Relaxed structures: KLaTi2O6

In KLaTi2O6, one O atom in 24 (site 3 of 3) was replaced by H, S or Se. All runs used one cell of 40 atoms, in which the atoms and the lattice relaxed.

KLaTi2O6 (Amm2), relaxed in PBEsol:
{"group": "Amm2", "cell": {"a": 7.798, "b": 5.494, "c": 5.495}, "sites": [["K", "2b", 0.5, 0, 0.0041], ["La", "2a", 0, 0, 0.0018], ["O", "2a", 0, 0, 0.51], ["O", "2b", 0.5, 0, 0.5065], ["O", "8f", 0.229, 0.25, 0.2579], ["Ti", "4c", 0.2563, 0, 0.5019]]}

KLaTi2O6 (Amm2), relaxed in r2SCAN:
{"group": "Amm2", "cell": {"a": 7.832, "b": 5.52, "c": 5.522}, "sites": [["K", "2b", 0.5, 0, 0.0035], ["La", "2a", 0, 0, 0.0009], ["O", "2a", 0, 0, 0.5114], ["O", "2b", 0.5, 0, 0.5067], ["O", "8f", 0.2304, 0.2497, 0.2587], ["Ti", "4c", 0.2572, 0, 0.5002]]}

KLaTi2O6 (Amm2), relaxed in HSE06:
{"group": "Amm2", "cell": {"a": 7.799, "b": 5.505, "c": 5.507}, "sites": [["K", "2b", 0.5, 0, 0.0032], ["La", "2a", 0, 0, 0.9999], ["O", "2a", 0, 0, 0.5127], ["O", "2b", 0.5, 0, 0.5068], ["O", "8f", 0.2299, 0.2494, 0.2591], ["Ti", "4c", 0.257, 0, 0.4995]]}

H substituting for O (site 3 of 3) in KLaTi2O6 (Amm2), 1 in 24, relaxed in PBEsol:
{"group": "Fmm2", "cell": {"a": 11.0, "b": 15.574, "c": 11.0}, "sites": [["H", "4a", 0, 0, 0.7532], ["K", "8b", 0.25, 0.25, 0.2518], ["K", "8c", 0, 0.2498, 0.0011], ["La", "4a", 0, 0, 0.0028], ["La", "4a", 0, 0, 0.4995], ["La", "8d", 0.2483, 0, 0.2522], ["O", "4a", 0, 0, 0.2538], ["O", "8b", 0.25, 0.25, 0.0025], ["O", "8c", 0, 0.2488, 0.7501], ["O", "8d", 0.2494, 0, 0.499], ["O", "16e", 0.1229, 0.1098, 0.8744], ["O", "16e", 0.123, 0.1085, 0.6285], ["O", "16e", 0.125, 0.1168, 0.3765], ["O", "16e", 0.1251, 0.1147, 0.1264], ["Ti", "8c", 0, 0.1263, 0.2516], ["Ti", "8c", 0, 0.1321, 0.7514], ["Ti", "16e", 0.2499, 0.1269, 0.5015]]}

H substituting for O (site 3 of 3) in KLaTi2O6 (Amm2), 1 in 24, relaxed in r2SCAN:
{"group": "Fmm2", "cell": {"a": 11.055, "b": 15.644, "c": 11.055}, "sites": [["H", "4a", 0, 0, 0.7519], ["K", "8b", 0.25, 0.25, 0.2515], ["K", "8c", 0, 0.25, 0.0014], ["La", "4a", 0, 0, 0.0032], ["La", "4a", 0, 0, 0.4996], ["La", "8d", 0.2482, 0, 0.2516], ["O", "4a", 0, 0, 0.2519], ["O", "8b", 0.25, 0.25, 0.0017], ["O", "8c", 0, 0.2489, 0.7511], ["O", "8d", 0.2499, 0, 0.5009], ["O", "16e", 0.123, 0.1103, 0.8744], ["O", "16e", 0.123, 0.11, 0.6284], ["O", "16e", 0.125, 0.1163, 0.3765], ["O", "16e", 0.125, 0.1159, 0.1264], ["Ti", "8c", 0, 0.1266, 0.2515], ["Ti", "8c", 0, 0.1327, 0.7514], ["Ti", "16e", 0.25, 0.1273, 0.5015]]}

H substituting for O (site 3 of 3) in KLaTi2O6 (Amm2), 1 in 24, relaxed in HSE06:
{"group": "Fmm2", "cell": {"a": 11.02, "b": 15.587, "c": 11.021}, "sites": [["H", "4a", 0, 0, 0.7519], ["K", "8b", 0.25, 0.25, 0.2516], ["K", "8c", 0, 0.25, 0.0014], ["La", "4a", 0, 0, 0.0031], ["La", "4a", 0, 0, 0.4996], ["La", "8d", 0.2482, 0, 0.2517], ["O", "4a", 0, 0, 0.2519], ["O", "8b", 0.25, 0.25, 0.0017], ["O", "8c", 0, 0.2492, 0.7511], ["O", "8d", 0.2499, 0, 0.5008], ["O", "16e", 0.1229, 0.11, 0.8743], ["O", "16e", 0.1229, 0.1097, 0.6285], ["O", "16e", 0.125, 0.1154, 0.3765], ["O", "16e", 0.1251, 0.115, 0.1264], ["Ti", "8c", 0, 0.1266, 0.2515], ["Ti", "8c", 0, 0.1327, 0.7515], ["Ti", "16e", 0.25, 0.1272, 0.5015]]}

S substituting for O (site 3 of 3) in KLaTi2O6 (Amm2), 1 in 24, relaxed in PBEsol:
{"group": "Fmm2", "cell": {"a": 10.995, "b": 16.088, "c": 11.022}, "sites": [["K", "8b", 0.25, 0.25, 0.2486], ["K", "8c", 0, 0.2479, 0.9994], ["La", "4a", 0, 0, 0.0049], ["La", "4a", 0, 0, 0.4898], ["La", "8d", 0.2421, 0, 0.245], ["O", "4a", 0, 0, 0.2457], ["O", "8b", 0.25, 0.25, 0.4957], ["O", "8c", 0, 0.2412, 0.2603], ["O", "8d", 0.2453, 0, 0.5186], ["O", "16e", 0.1247, 0.1074, 0.3781], ["O", "16e", 0.125, 0.1305, 0.6293], ["O", "16e", 0.125, 0.1145, 0.1289], ["O", "16e", 0.1262, 0.1192, 0.8815], ["S", "4a", 0, 0, 0.7473], ["Ti", "8c", 0, 0.1251, 0.2485], ["Ti", "8c", 0, 0.144, 0.7406], ["Ti", "16e", 0.2479, 0.1302, 0.9964]]}

S substituting for O (site 3 of 3) in KLaTi2O6 (Amm2), 1 in 24, relaxed in r2SCAN:
{"group": "Fmm2", "cell": {"a": 11.054, "b": 16.172, "c": 11.084}, "sites": [["K", "8b", 0.25, 0.25, 0.2486], ["K", "8c", 0, 0.248, 0.9986], ["La", "4a", 0, 0, 0.0056], ["La", "4a", 0, 0, 0.4897], ["La", "8d", 0.2418, 0, 0.245], ["O", "4a", 0, 0, 0.2475], ["O", "8b", 0.25, 0.25, 0.4964], ["O", "8c", 0, 0.2413, 0.2591], ["O", "8d", 0.2455, 0, 0.5178], ["O", "16e", 0.1246, 0.1307, 0.6296], ["O", "16e", 0.1247, 0.1147, 0.1294], ["O", "16e", 0.1248, 0.1088, 0.3786], ["O", "16e", 0.1269, 0.1203, 0.8822], ["S", "4a", 0, 0, 0.7486], ["Ti", "8c", 0, 0.1259, 0.2479], ["Ti", "8c", 0, 0.1443, 0.739], ["Ti", "16e", 0.2478, 0.1309, 0.9955]]}

S substituting for O (site 3 of 3) in KLaTi2O6 (Amm2), 1 in 24, relaxed in HSE06:
{"group": "Fmm2", "cell": {"a": 11.031, "b": 16.111, "c": 11.07}, "sites": [["K", "8b", 0.25, 0.25, 0.2484], ["K", "8c", 0, 0.2479, 0.9978], ["La", "4a", 0, 0, 0.0064], ["La", "4a", 0, 0, 0.4895], ["La", "8d", 0.2415, 0, 0.2443], ["O", "4a", 0, 0, 0.2481], ["O", "8b", 0.25, 0.25, 0.4964], ["O", "8c", 0, 0.2412, 0.2584], ["O", "8d", 0.2447, 0, 0.5189], ["O", "16e", 0.124, 0.1307, 0.6299], ["O", "16e", 0.1245, 0.1142, 0.1297], ["O", "16e", 0.1248, 0.1085, 0.3787], ["O", "16e", 0.1277, 0.12, 0.8829], ["S", "4a", 0, 0, 0.7501], ["Ti", "8c", 0, 0.1258, 0.2479], ["Ti", "8c", 0, 0.1443, 0.7374], ["Ti", "16e", 0.2475, 0.1308, 0.995]]}

Se substituting for O (site 3 of 3) in KLaTi2O6 (Amm2), 1 in 24, relaxed in PBEsol:
{"group": "Fmm2", "cell": {"a": 11.018, "b": 16.235, "c": 11.047}, "sites": [["K", "8b", 0.25, 0.25, 0.2488], ["K", "8c", 0, 0.2473, 0.9982], ["La", "4a", 0, 0, 0.0125], ["La", "4a", 0, 0, 0.4877], ["La", "8d", 0.2377, 0, 0.2447], ["O", "4a", 0, 0, 0.2473], ["O", "8b", 0.25, 0.25, 0.497], ["O", "8c", 0, 0.2392, 0.2599], ["O", "8d", 0.2458, 0, 0.5178], ["O", "16e", 0.1244, 0.1326, 0.6286], ["O", "16e", 0.1245, 0.1069, 0.378], ["O", "16e", 0.1245, 0.1129, 0.1291], ["O", "16e", 0.1272, 0.1233, 0.8814], ["Se", "4a", 0, 0, 0.7525], ["Ti", "8c", 0, 0.1253, 0.2501], ["Ti", "8c", 0, 0.1472, 0.7371], ["Ti", "16e", 0.2466, 0.1309, 0.9956]]}

Se substituting for O (site 3 of 3) in KLaTi2O6 (Amm2), 1 in 24, relaxed in r2SCAN:
{"group": "Fmm2", "cell": {"a": 11.079, "b": 16.319, "c": 11.112}, "sites": [["K", "8b", 0.25, 0.25, 0.2488], ["K", "8c", 0, 0.2475, 0.9976], ["La", "4a", 0, 0, 0.0126], ["La", "4a", 0, 0, 0.4873], ["La", "8d", 0.2375, 0, 0.2448], ["O", "4a", 0, 0, 0.2482], ["O", "8b", 0.25, 0.25, 0.4972], ["O", "8c", 0, 0.2394, 0.259], ["O", "8d", 0.2459, 0, 0.5175], ["O", "16e", 0.124, 0.1331, 0.6289], ["O", "16e", 0.1244, 0.1135, 0.1296], ["O", "16e", 0.1245, 0.1081, 0.3783], ["O", "16e", 0.128, 0.1238, 0.8823], ["Se", "4a", 0, 0, 0.7528], ["Ti", "8c", 0, 0.1261, 0.2495], ["Ti", "8c", 0, 0.1474, 0.7359], ["Ti", "16e", 0.2466, 0.1315, 0.995]]}

Se substituting for O (site 3 of 3) in KLaTi2O6 (Amm2), 1 in 24, relaxed in HSE06:
{"group": "Fmm2", "cell": {"a": 11.061, "b": 16.258, "c": 11.102}, "sites": [["K", "8b", 0.25, 0.25, 0.2486], ["K", "8c", 0, 0.2471, 0.9967], ["La", "4a", 0, 0, 0.0138], ["La", "4a", 0, 0, 0.487], ["La", "8d", 0.2371, 0, 0.2441], ["O", "4a", 0, 0, 0.2487], ["O", "8b", 0.25, 0.25, 0.4971], ["O", "8c", 0, 0.2391, 0.2585], ["O", "8d", 0.2444, 0, 0.519], ["O", "16e", 0.1233, 0.1334, 0.6291], ["O", "16e", 0.1242, 0.1129, 0.1298], ["O", "16e", 0.1244, 0.1079, 0.3782], ["O", "16e", 0.129, 0.1233, 0.8832], ["Se", "4a", 0, 0, 0.7542], ["Ti", "8c", 0, 0.1261, 0.2497], ["Ti", "8c", 0, 0.1473, 0.7339], ["Ti", "16e", 0.2463, 0.1314, 0.9944]]}
